Relaxed structures: Ga4NPAs2

In Ga4NPAs2, one N atom in 4 was replaced by C, O or Sb. All runs used one cell of 32 atoms, in which the atoms and the lattice relaxed.

Ga4NPAs2 (Pmm2), relaxed in r2SCAN:
{"group": "Pmm2", "cell": {"a": 3.77, "b": 7.585, "c": 5.272}, "sites": [["As", "2g", 0, 0.2333, 0.2489], ["Ga", "1a", 0, 0, 0.9363], ["Ga", "1b", 0, 0.5, 0.0106], ["Ga", "2h", 0.5, 0.217, 0.5308], ["N", "1c", 0.5, 0, 0.7443], ["P", "1d", 0.5, 0.5, 0.7495]]}

Ga4NPAs2 (Pmm2), relaxed in PBEsol:
{"group": "Pmm2", "cell": {"a": 3.762, "b": 7.572, "c": 5.264}, "sites": [["As", "2g", 0, 0.2328, 0.2488], ["Ga", "1a", 0, 0, 0.9345], ["Ga", "1b", 0, 0.5, 0.0107], ["Ga", "2h", 0.5, 0.2168, 0.5316], ["N", "1c", 0.5, 0, 0.7454], ["P", "1d", 0.5, 0.5, 0.7487]]}

Ga4NPAs2 (Pmm2), relaxed in HSE06:
{"group": "Pmm2", "cell": {"a": 3.773, "b": 7.594, "c": 5.284}, "sites": [["As", "2g", 0, 0.2332, 0.2489], ["Ga", "1a", 0, 0, 0.9359], ["Ga", "1b", 0, 0.5, 0.0103], ["Ga", "2h", 0.5, 0.2164, 0.5312], ["N", "1c", 0.5, 0, 0.7446], ["P", "1d", 0.5, 0.5, 0.7489]]}

Ga4NPAs2 (Pmm2), relaxed in HISS:
{"group": "Pmm2", "cell": {"a": 3.744, "b": 7.54, "c": 5.248}, "sites": [["As", "2g", 0, 0.2329, 0.2488], ["Ga", "1a", 0, 0, 0.936], ["Ga", "1b", 0, 0.5, 0.0111], ["Ga", "2h", 0.5, 0.2168, 0.5309], ["N", "1c", 0.5, 0, 0.7438], ["P", "1d", 0.5, 0.5, 0.7497]]}

C substituting for N in Ga4NPAs2 (Pmm2), 1 in 4, relaxed in r2SCAN:
{"group": "Fmm2", "cell": {"a": 14.881, "b": 15.153, "c": 10.712}, "sites": [["As", "16e", 0.125, 0.1174, 0.5032], ["As", "16e", 0.1259, 0.1159, 0.0001], ["C", "4a", 0, 0, 0.2526], ["Ga", "8c", 0, 0.1081, 0.3592], ["Ga", "8c", 0, 0.1086, 0.8579], ["Ga", "8d", 0.121, 0, 0.1575], ["Ga", "8d", 0.1259, 0, 0.6572], ["Ga", "16e", 0.125, 0.249, 0.1189], ["Ga", "16e", 0.2494, 0.1084, 0.3578], ["N", "4a", 0, 0, 0.7527], ["N", "8d", 0.2497, 0, 0.7524], ["P", "8b", 0.25, 0.25, 0.2512], ["P", "8c", 0, 0.2497, 0.752]]}

C substituting for N in Ga4NPAs2 (Pmm2), 1 in 4, relaxed in PBEsol:
{"group": "Fmm2", "cell": {"a": 14.814, "b": 15.127, "c": 10.712}, "sites": [["As", "16e", 0.1249, 0.1172, 0.5034], ["As", "16e", 0.126, 0.1152, 0.0003], ["C", "4a", 0, 0, 0.2523], ["Ga", "8c", 0, 0.108, 0.3586], ["Ga", "8c", 0, 0.1086, 0.8575], ["Ga", "8d", 0.1215, 0, 0.1588], ["Ga", "8d", 0.1259, 0, 0.658], ["Ga", "16e", 0.125, 0.2488, 0.1185], ["Ga", "16e", 0.2492, 0.1084, 0.3573], ["N", "4a", 0, 0, 0.7522], ["N", "8d", 0.2499, 0, 0.2519], ["P", "8b", 0.25, 0.25, 0.2515], ["P", "8c", 0, 0.2498, 0.7525]]}

C substituting for N in Ga4NPAs2 (Pmm2), 1 in 4, relaxed in HSE06:
{"group": "Fmm2", "cell": {"a": 14.863, "b": 15.182, "c": 10.753}, "sites": [["As", "16e", 0.125, 0.1172, 0.5035], ["As", "16e", 0.1259, 0.1157, 0.0003], ["C", "4a", 0, 0, 0.2525], ["Ga", "8c", 0, 0.1078, 0.3588], ["Ga", "8c", 0, 0.1083, 0.8574], ["Ga", "8d", 0.121, 0, 0.1578], ["Ga", "8d", 0.1259, 0, 0.6577], ["Ga", "16e", 0.125, 0.249, 0.1186], ["Ga", "16e", 0.2493, 0.108, 0.3573], ["N", "4a", 0, 0, 0.7527], ["N", "8d", 0.2495, 0, 0.7524], ["P", "8b", 0.25, 0.25, 0.2516], ["P", "8c", 0, 0.2496, 0.7524]]}

O substituting for N in Ga4NPAs2 (Pmm2), 1 in 4, relaxed in r2SCAN:
32
Lattice="-7.662 0 -5.2039 7.7205 0 -5.2894 0.0292 -7.5821 -5.2466" pbc="T T T"
Ga -0.191 -7.577 -15.37
O 1.413 -7.577 -14.23
Ga 1.903 -5.903 -13.297
As 3.891 -5.85 -11.894
As -3.77 -5.809 -11.752
As 0.039 -5.802 -11.79
Ga 0.037 -3.797 -10.522
Ga -3.267 -7.577 -10.178
Ga 3.861 -7.577 -10.171
Ga 0.199 -7.577 -10.141
N 5.703 -7.577 -9.165
P -1.888 -3.78 -9.188
P 1.969 -3.812 -9.195
N -1.6 -7.577 -9.123
N 2.015 -7.577 -9.148
Ga 5.773 -5.911 -8.051
Ga 1.874 -1.67 -8.05
Ga 1.968 -5.953 -7.995
Ga -1.834 -5.909 -8.014
Ga -1.918 -1.662 -8.008
As 3.862 -1.722 -6.647
As 0.04 -5.81 -6.515
As -3.799 -1.763 -6.505
As 0.01 -1.77 -6.543
Ga -3.842 -3.825 -5.294
Ga 0.008 -3.776 -5.276
Ga 3.849 -3.747 -5.337
P -1.918 -3.792 -3.941
P 1.94 -3.761 -3.948
Ga -1.863 -1.663 -2.767
Ga 1.939 -1.62 -2.748
As 0.011 -1.762 -1.268

O substituting for N in Ga4NPAs2 (Pmm2), 1 in 4, relaxed in PBEsol:
32
Lattice="-7.655 0 -5.1936 7.7043 0 -5.2655 0.0247 -7.5748 -5.2295" pbc="T T T"
Ga -0.213 -7.57 -15.313
O 1.425 -7.57 -14.211
Ga 1.895 -5.898 -13.265
As 3.875 -5.855 -11.857
As 0.03 -5.803 -11.756
As -3.783 -5.804 -11.706
Ga 0.029 -3.797 -10.486
Ga -3.266 -7.57 -10.143
Ga 0.194 -7.57 -10.102
Ga 3.843 -7.57 -10.123
P -1.897 -3.774 -9.155
P 1.959 -3.815 -9.158
P 5.783 -3.791 -9.191
N -1.603 -7.57 -9.094
N 2.005 -7.57 -9.12
N 5.677 -7.57 -9.129
Ga -1.836 -5.903 -7.992
Ga 1.955 -5.95 -7.969
Ga 5.753 -5.907 -8.017
Ga -1.927 -1.658 -7.981
Ga 1.87 -1.667 -8.036
As 3.85 -1.71 -6.627
As 0.033 -5.806 -6.49
As -3.807 -1.761 -6.477
As 0.005 -1.762 -6.526
Ga -3.842 -3.832 -5.281
Ga 0.005 -3.768 -5.257
Ga 3.838 -3.733 -5.317
P 1.934 -3.75 -3.928
Ga -1.861 -1.662 -2.762
Ga 1.931 -1.616 -2.739
As 0.009 -1.759 -1.261

O substituting for N in Ga4NPAs2 (Pmm2), 1 in 4, relaxed in HSE06:
32
Lattice="-7.6745 0 -5.2152 7.736 0 -5.3052 0.0307 -7.592 -5.2602" pbc="T T T"
Ga -0.192 -7.587 -15.403
O 1.411 -7.587 -14.262
Ga 1.908 -5.914 -13.334
As 3.901 -5.862 -11.927
As -3.773 -5.815 -11.783
As 0.041 -5.812 -11.82
Ga 0.04 -3.802 -10.55
Ga -3.247 -7.587 -10.217
Ga 0.206 -7.587 -10.161
Ga 3.871 -7.587 -10.192
N 2.021 -7.587 -9.171
N 5.715 -7.587 -9.191
P -1.889 -3.786 -9.209
P 1.975 -3.817 -9.217
N -1.599 -7.587 -9.146
Ga 5.785 -5.922 -8.077
Ga 1.877 -1.668 -8.074
Ga 1.972 -5.964 -8.018
Ga -1.836 -5.921 -8.036
Ga -1.92 -1.661 -8.032
As 3.87 -1.72 -6.666
As 0.01 -1.77 -6.56
As 0.041 -5.821 -6.531
As -3.804 -1.768 -6.523
Ga -3.848 -3.833 -5.303
Ga 0.009 -3.781 -5.29
Ga 3.858 -3.749 -5.348
P 1.944 -3.766 -3.957
P -1.919 -3.797 -3.949
Ga -1.866 -1.661 -2.776
Ga 1.941 -1.618 -2.758
As 0.01 -1.762 -1.271

Sb substituting for N in Ga4NPAs2 (Pmm2), 1 in 4, relaxed in r2SCAN:
{"group": "Fmm2", "cell": {"a": 15.334, "b": 15.354, "c": 10.8}, "sites": [["As", "16e", 0.1282, 0.1189, 0.7459], ["As", "16e", 0.1291, 0.1195, 0.2549], ["Ga", "8c", 0, 0.1052, 0.612], ["Ga", "8c", 0, 0.1354, 0.1325], ["Ga", "8d", 0.1184, 0, 0.4057], ["Ga", "8d", 0.1553, 0, 0.888], ["Ga", "16e", 0.1276, 0.2493, 0.8737], ["Ga", "16e", 0.249, 0.1102, 0.606], ["N", "4a", 0, 0, 0.5038], ["N", "8d", 0.2392, 0, 0.501], ["P", "8b", 0.25, 0.25, 0.0009], ["P", "8c", 0, 0.2409, 0.4994], ["Sb", "4a", 0, 0, 0.9953]]}

Sb substituting for N in Ga4NPAs2 (Pmm2), 1 in 4, relaxed in PBEsol:
{"group": "Fmm2", "cell": {"a": 15.305, "b": 15.329, "c": 10.775}, "sites": [["As", "16e", 0.1281, 0.1188, 0.7465], ["As", "16e", 0.1293, 0.1189, 0.2544], ["Ga", "8c", 0, 0.1049, 0.6124], ["Ga", "8c", 0, 0.1355, 0.1318], ["Ga", "8d", 0.1179, 0, 0.4064], ["Ga", "8d", 0.1567, 0, 0.8885], ["Ga", "16e", 0.1277, 0.2497, 0.8737], ["Ga", "16e", 0.2486, 0.1101, 0.6056], ["N", "4a", 0, 0, 0.5036], ["N", "8d", 0.2381, 0, 0.501], ["P", "8b", 0.25, 0.25, 0.0014], ["P", "8c", 0, 0.2404, 0.4994], ["Sb", "4a", 0, 0, 0.9935]]}

Sb substituting for N in Ga4NPAs2 (Pmm2), 1 in 4, relaxed in HSE06:
{"group": "Fmm2", "cell": {"a": 15.35, "b": 15.374, "c": 10.823}, "sites": [["As", "16e", 0.1282, 0.1188, 0.7459], ["As", "16e", 0.1292, 0.1193, 0.2549], ["Ga", "8c", 0, 0.1049, 0.612], ["Ga", "8c", 0, 0.1353, 0.1323], ["Ga", "8d", 0.1184, 0, 0.406], ["Ga", "8d", 0.1557, 0, 0.8882], ["Ga", "16e", 0.1276, 0.2494, 0.8737], ["Ga", "16e", 0.2489, 0.1099, 0.6058], ["N", "4a", 0, 0, 0.5038], ["N", "8d", 0.2391, 0, 0.5009], ["P", "8b", 0.25, 0.25, 0.0012], ["P", "8c", 0, 0.2407, 0.4995], ["Sb", "4a", 0, 0, 0.9949]]}

Sb substituting for N in Ga4NPAs2 (Pmm2), 1 in 4, relaxed in HISS:
{"group": "Fmm2", "cell": {"a": 15.238, "b": 15.263, "c": 10.747}, "sites": [["As", "16e", 0.1283, 0.1188, 0.7458], ["As", "16e", 0.1291, 0.1194, 0.255], ["Ga", "8c", 0, 0.105, 0.612], ["Ga", "8c", 0, 0.1354, 0.1324], ["Ga", "8d", 0.1185, 0, 0.406], ["Ga", "8d", 0.1553, 0, 0.8883], ["Ga", "16e", 0.1276, 0.2492, 0.8735], ["Ga", "16e", 0.2491, 0.11, 0.6059], ["N", "4a", 0, 0, 0.5039], ["N", "8d", 0.2393, 0, 0.5009], ["P", "8b", 0.25, 0.25, 0.0009], ["P", "8c", 0, 0.2408, 0.4994], ["Sb", "4a", 0, 0, 0.9954]]}
